Relaxed structures: Y2O3

Films of Y2O3 with (010) faces were cut to different thicknesses. Each has the bulk's composition, and bare surfaces. The in-plane lattice was held at the bulk's, and all atoms relaxed.

The (010) surface of Y2O3 (Pccn), 6.1 Å film, relaxed in r2SCAN (VASP):
10
Lattice="6.1129 0 0 0 3.9331 0 0 0 17.3603" pbc="T T F"
O 4.138 0.201 6.445
O 1.081 1.765 6.445
Y 5.028 2.187 7.041
Y 1.972 3.712 7.041
O 0.176 2.95 8.68
O 3.232 2.95 8.68
Y 1.972 2.187 10.319
Y 5.028 3.712 10.319
O 1.081 0.201 10.915
O 4.138 1.765 10.915

The (010) surface of Y2O3 (Pccn), 6.1 Å film, relaxed in PBEsol (VASP):
10
Lattice="6.072 0 0 0 3.9107 0 0 0 17.3603" pbc="T T F"
O 4.108 0.198 6.459
O 1.072 1.758 6.459
Y 4.991 2.175 7.056
Y 1.955 3.691 7.056
O 0.187 2.933 8.68
O 3.223 2.933 8.68
Y 1.955 2.175 10.304
Y 4.991 3.691 10.304
O 1.072 0.198 10.901
O 4.108 1.758 10.901

The (010) surface of Y2O3 (Pccn), 12.1 Å film, relaxed in r2SCAN (VASP):
20
Lattice="6.1129 0 0 0 3.9331 0 0 0 23.4345" pbc="T T F"
O 2.184 1.967 6.423
O 5.24 3.932 6.423
Y 3.107 0.001 6.901
Y 0.051 1.966 6.901
O 3.145 0.007 8.918
O 0.088 1.96 8.918
Y 5.083 0.004 10.283
Y 2.026 1.963 10.283
O 4.155 1.97 10.874
O 1.099 3.93 10.874
O 5.014 0.004 12.56
O 1.958 1.963 12.56
Y 4.086 1.97 13.152
Y 1.03 3.929 13.152
O 6.025 1.974 14.516
O 2.968 3.926 14.516
Y 6.062 1.968 16.533
Y 3.005 3.932 16.533
O 0.873 0.001 17.012
O 3.929 1.966 17.012

The (010) surface of Y2O3 (Pccn), 12.1 Å film, relaxed in PBEsol (VASP):
20
Lattice="6.072 0 0 0 3.9107 0 0 0 23.4345" pbc="T T F"
O 5.196 0 6.469
O 2.16 1.955 6.469
Y 3.077 0 6.945
Y 0.041 1.955 6.945
O 3.115 0.001 8.954
O 0.079 1.955 8.954
Y 5.048 0 10.296
Y 2.012 1.955 10.296
O 4.129 1.956 10.884
O 1.093 3.91 10.884
O 4.979 0 12.55
O 1.943 1.955 12.55
Y 4.06 1.956 13.139
Y 1.024 3.91 13.139
O 5.993 1.956 14.481
O 2.957 3.91 14.481
Y 2.995 0 16.49
Y 6.031 1.955 16.49
O 0.876 0 16.965
O 3.912 1.955 16.965

The (010) surface of Y2O3 (Pccn), 18.2 Å film, relaxed in r2SCAN (VASP):
30
Lattice="6.1129 0 0 0 3.9331 0 0 0 29.5087" pbc="T T F"
O 4.939 0.024 6.361
O 1.882 1.942 6.361
Y 5.865 1.993 6.844
Y 2.809 3.906 6.844
O 5.941 2.146 8.854
O 2.884 3.754 8.854
Y 1.725 2.117 10.248
Y 4.782 3.783 10.248
O 0.789 0.173 10.826
O 3.846 1.793 10.826
O 1.681 2.195 12.541
O 4.737 3.704 12.541
Y 0.811 0.224 13.13
Y 3.868 1.743 13.13
O 2.513 0.983 14.754
O 5.57 0.983 14.754
Y 3.868 0.224 16.378
Y 0.811 1.743 16.378
O 4.737 2.195 16.967
O 1.681 3.704 16.967
O 3.846 0.173 18.683
O 0.789 1.793 18.683
Y 4.782 2.117 19.261
Y 1.725 3.783 19.261
O 2.884 2.146 20.654
O 5.941 3.754 20.654
Y 2.809 1.993 22.665
Y 5.865 3.906 22.665
O 1.882 0.024 23.148
O 4.939 1.942 23.148

The (010) surface of Y2O3 (Pccn), 18.2 Å film, relaxed in PBEsol (VASP):
30
Lattice="6.072 0 0 0 3.9107 0 0 0 29.5087" pbc="T T F"
O 4.902 0.022 6.43
O 1.866 1.933 6.43
Y 5.822 1.981 6.911
Y 2.786 3.885 6.911
O 5.898 2.129 8.915
O 2.862 3.737 8.915
Y 1.716 2.104 10.288
Y 4.752 3.762 10.288
O 0.789 0.169 10.862
O 3.825 1.786 10.862
O 1.673 2.18 12.558
O 4.709 3.686 12.558
Y 0.811 0.221 13.145
Y 3.847 1.735 13.145
O 2.487 0.978 14.754
O 5.523 0.978 14.754
Y 3.847 0.221 16.364
Y 0.811 1.735 16.364
O 4.709 2.18 16.951
O 1.673 3.686 16.951
O 3.825 0.169 18.647
O 0.789 1.786 18.647
Y 4.752 2.104 19.221
Y 1.716 3.762 19.221
O 2.862 2.129 20.594
O 5.898 3.737 20.594
Y 2.786 1.981 22.597
Y 5.822 3.885 22.597
O 1.866 0.022 23.078
O 4.902 1.933 23.078
